Relaxed structures: Ti2CGe

Biaxial strain was applied to Ti2CGe in the (10-10) plane. Positive strain is tensile. The atoms and the rest of the lattice relaxed, so that the only stress is the imposed one.

Ti2CGe (P63/mmc), relaxed in WC (Quantum ESPRESSO):
{"group": "P6_3/mmc", "cell": {"a": 3.06, "c": 12.855}, "sites": [["C", "2a", 0, 0, 0], ["Ge", "2c", "1/3", "2/3", 0.25], ["Ti", "4f", "1/3", "2/3", 0.5896]]}

Ti2CGe (P63/mmc), relaxed in r2SCAN+D3(BJ)-ATM (our DFT code):
{"group": "P6_3/mmc", "cell": {"a": 3.075, "c": 12.855}, "sites": [["C", "2a", 0, 0, 0], ["Ge", "2c", "1/3", "2/3", 0.25], ["Ti", "4f", "1/3", "2/3", 0.5897]]}

Ti2CGe (P63/mmc), relaxed in MS-PBEl (VASP):
{"group": "P6_3/mmc", "cell": {"a": 3.084, "c": 12.952}, "sites": [["C", "2a", 0, 0, 0], ["Ge", "2c", "1/3", "2/3", 0.25], ["Ti", "4f", "1/3", "2/3", 0.5899]]}

Ti2CGe (P63/mmc), relaxed in HSE03 (our DFT code):
{"group": "P6_3/mmc", "cell": {"a": 3.067, "c": 12.902}, "sites": [["C", "2a", 0, 0, 0], ["Ge", "2c", "1/3", "2/3", 0.25], ["Ti", "4f", "1/3", "2/3", 0.5886]]}

Ti2CGe (P63/mmc), relaxed in HSE06 (our DFT code):
{"group": "P6_3/mmc", "cell": {"a": 3.065, "c": 12.888}, "sites": [["C", "2a", 0, 0, 0], ["Ge", "2c", "1/3", "2/3", 0.25], ["Ti", "4f", "1/3", "2/3", 0.5886]]}

Ti2CGe (P63/mmc), relaxed in rev-vdW-DF2 (CP2K):
{"group": "P6_3/mmc", "cell": {"a": 3.094, "c": 12.952}, "sites": [["C", "2a", 0, 0, 0], ["Ge", "2c", "1/3", "2/3", 0.25], ["Ti", "4f", "1/3", "2/3", 0.5889]]}

Ti2CGe (P63/mmc), +0.5% biaxial strain in the (10-10) plane, relaxed in r2SCAN (our DFT code):
{"group": "Cmcm", "cell": {"a": 3.101, "b": 5.329, "c": 12.959}, "sites": [["C", "4a", 0, 0, 0], ["Ge", "4c", 0, 0.3323, 0.75], ["Ti", "8f", 0, 0.3335, 0.0892]]}

Ti2CGe (P63/mmc), +0.5% biaxial strain in the (10-10) plane, relaxed in PBEsol (our DFT code):
{"group": "Cmcm", "cell": {"a": 3.07, "b": 5.275, "c": 12.93}, "sites": [["C", "4a", 0, 0, 0], ["Ge", "4c", 0, 0.3321, 0.75], ["Ti", "8f", 0, 0.3336, 0.0891]]}

Ti2CGe (P63/mmc), +0.5% biaxial strain in the (10-10) plane, relaxed in r2SCAN+D3(BJ)-ATM (our DFT code):
{"group": "Cmcm", "cell": {"a": 3.09, "b": 5.31, "c": 12.92}, "sites": [["C", "4a", 0, 0, 0], ["Ge", "4c", 0, 0.3322, 0.75], ["Ti", "8f", 0, 0.3335, 0.0894]]}

Ti2CGe (P63/mmc), +0.5% biaxial strain in the (10-10) plane, relaxed in HSE03 (our DFT code):
{"group": "Cmcm", "cell": {"a": 3.082, "b": 5.3, "c": 12.965}, "sites": [["C", "4a", 0, 0, 0], ["Ge", "4c", 0, 0.3324, 0.75], ["Ti", "8f", 0, 0.3335, 0.0884]]}

Ti2CGe (P63/mmc), +0.5% biaxial strain in the (10-10) plane, relaxed in HSE06 (our DFT code):
{"group": "Cmcm", "cell": {"a": 3.08, "b": 5.296, "c": 12.951}, "sites": [["C", "4a", 0, 0, 0], ["Ge", "4c", 0, 0.3324, 0.75], ["Ti", "8f", 0, 0.3335, 0.0884]]}

Ti2CGe (P63/mmc), +1% biaxial strain in the (10-10) plane, relaxed in r2SCAN (our DFT code):
{"group": "Cmcm", "cell": {"a": 3.117, "b": 5.314, "c": 13.023}, "sites": [["C", "4a", 0, 0, 0], ["Ge", "4c", 0, 0.3313, 0.75], ["Ti", "8f", 0, 0.3336, 0.0889]]}

Ti2CGe (P63/mmc), +1% biaxial strain in the (10-10) plane, relaxed in PBEsol (our DFT code):
{"group": "Cmcm", "cell": {"a": 3.086, "b": 5.258, "c": 12.994}, "sites": [["C", "4a", 0, 0, 0], ["Ge", "4c", 0, 0.3308, 0.75], ["Ti", "8f", 0, 0.3339, 0.0889]]}

Ti2CGe (P63/mmc), +1% biaxial strain in the (10-10) plane, relaxed in r2SCAN+D3(BJ)-ATM (our DFT code):
{"group": "Cmcm", "cell": {"a": 3.106, "b": 5.294, "c": 12.984}, "sites": [["C", "4a", 0, 0, 0], ["Ge", "4c", 0, 0.3312, 0.75], ["Ti", "8f", 0, 0.3337, 0.0892]]}

Ti2CGe (P63/mmc), +1% biaxial strain in the (10-10) plane, relaxed in HSE03 (our DFT code):
{"group": "Cmcm", "cell": {"a": 3.098, "b": 5.288, "c": 13.03}, "sites": [["C", "4a", 0, 0, 0], ["Ge", "4c", 0, 0.3317, 0.75], ["Ti", "8f", 0, 0.3336, 0.0881]]}

Ti2CGe (P63/mmc), +1% biaxial strain in the (10-10) plane, relaxed in HSE06 (our DFT code):
{"group": "Cmcm", "cell": {"a": 3.095, "b": 5.284, "c": 13.016}, "sites": [["C", "4a", 0, 0, 0], ["Ge", "4c", 0, 0.3318, 0.75], ["Ti", "8f", 0, 0.3336, 0.0881]]}

Ti2CGe (P63/mmc), +1.5% biaxial strain in the (10-10) plane, relaxed in r2SCAN (our DFT code):
{"group": "Cmcm", "cell": {"a": 3.132, "b": 5.298, "c": 13.088}, "sites": [["C", "4a", 0, 0, 0], ["Ge", "4c", 0, 0.3304, 0.75], ["Ti", "8f", 0, 0.3338, 0.0887]]}

Ti2CGe (P63/mmc), +1.5% biaxial strain in the (10-10) plane, relaxed in PBEsol (our DFT code):
{"group": "Cmcm", "cell": {"a": 3.101, "b": 5.243, "c": 13.059}, "sites": [["C", "4a", 0, 0, 0], ["Ge", "4c", 0, 0.3297, 0.75], ["Ti", "8f", 0, 0.3342, 0.0887]]}

Ti2CGe (P63/mmc), +1.5% biaxial strain in the (10-10) plane, relaxed in WC (Quantum ESPRESSO):
{"group": "Cmcm", "cell": {"a": 3.106, "b": 5.253, "c": 13.048}, "sites": [["C", "4a", 0, 0, 0], ["Ge", "4c", 0, 0.3298, 0.75], ["Ti", "8f", 0, 0.3342, 0.0888]]}

Ti2CGe (P63/mmc), +1.5% biaxial strain in the (10-10) plane, relaxed in r2SCAN+D3(BJ)-ATM (our DFT code):
{"group": "Cmcm", "cell": {"a": 3.121, "b": 5.279, "c": 13.048}, "sites": [["C", "4a", 0, 0, 0], ["Ge", "4c", 0, 0.3302, 0.75], ["Ti", "8f", 0, 0.3339, 0.0889]]}

Ti2CGe (P63/mmc), +1.5% biaxial strain in the (10-10) plane, relaxed in MS-PBEl (VASP):
{"group": "Cmcm", "cell": {"a": 3.13, "b": 5.295, "c": 13.148}, "sites": [["C", "4a", 0, 0, 0], ["Ge", "4c", 0, 0.3335, 0.75], ["Ti", "8f", 0, 0.3341, 0.0891]]}

Ti2CGe (P63/mmc), +1.5% biaxial strain in the (10-10) plane, relaxed in HSE03 (our DFT code):
{"group": "Cmcm", "cell": {"a": 3.113, "b": 5.276, "c": 13.094}, "sites": [["C", "4a", 0, 0, 0], ["Ge", "4c", 0, 0.3311, 0.75], ["Ti", "8f", 0, 0.3337, 0.0878]]}

Ti2CGe (P63/mmc), +1.5% biaxial strain in the (10-10) plane, relaxed in HSE06 (our DFT code):
{"group": "Cmcm", "cell": {"a": 3.111, "b": 5.272, "c": 13.08}, "sites": [["C", "4a", 0, 0, 0], ["Ge", "4c", 0, 0.3311, 0.75], ["Ti", "8f", 0, 0.3337, 0.0879]]}

Ti2CGe (P63/mmc), +1.5% biaxial strain in the (10-10) plane, relaxed in rev-vdW-DF2 (CP2K):
{"group": "Cmcm", "cell": {"a": 3.141, "b": 5.312, "c": 13.145}, "sites": [["C", "4a", 0, 0, 0], ["Ge", "4c", 0, 0.33, 0.75], ["Ti", "8f", 0, 0.3341, 0.0881]]}

Ti2CGe (P63/mmc), +1.5% biaxial strain in the (10-10) plane, other dimensions held, relaxed in r2SCAN (our DFT code):
{"group": "Cmcm", "cell": {"a": 3.132, "b": 5.345, "c": 13.088}, "sites": [["C", "4a", 0, 0, 0], ["Ge", "4c", 0, 0.3316, 0.75], ["Ti", "8f", 0, 0.3336, 0.0885]]}

Ti2CGe (P63/mmc), +1.5% biaxial strain in the (10-10) plane, other dimensions held, relaxed in PBEsol (our DFT code):
{"group": "Cmcm", "cell": {"a": 3.101, "b": 5.291, "c": 13.059}, "sites": [["C", "4a", 0, 0, 0], ["Ge", "4c", 0, 0.3312, 0.75], ["Ti", "8f", 0, 0.3338, 0.0884]]}

Ti2CGe (P63/mmc), +1.5% biaxial strain in the (10-10) plane, other dimensions held, relaxed in r2SCAN+D3(BJ)-ATM (our DFT code):
{"group": "Cmcm", "cell": {"a": 3.121, "b": 5.326, "c": 13.048}, "sites": [["C", "4a", 0, 0, 0], ["Ge", "4c", 0, 0.3315, 0.75], ["Ti", "8f", 0, 0.3336, 0.0888]]}

Ti2CGe (P63/mmc), +1.5% biaxial strain in the (10-10) plane, other dimensions held, relaxed in HSE03 (our DFT code):
{"group": "Cmcm", "cell": {"a": 3.113, "b": 5.312, "c": 13.094}, "sites": [["C", "4a", 0, 0, 0], ["Ge", "4c", 0, 0.3319, 0.75], ["Ti", "8f", 0, 0.3336, 0.0877]]}

Ti2CGe (P63/mmc), +1.5% biaxial strain in the (10-10) plane, other dimensions held, relaxed in HSE06 (our DFT code):
{"group": "Cmcm", "cell": {"a": 3.111, "b": 5.308, "c": 13.08}, "sites": [["C", "4a", 0, 0, 0], ["Ge", "4c", 0, 0.3319, 0.75], ["Ti", "8f", 0, 0.3336, 0.0877]]}
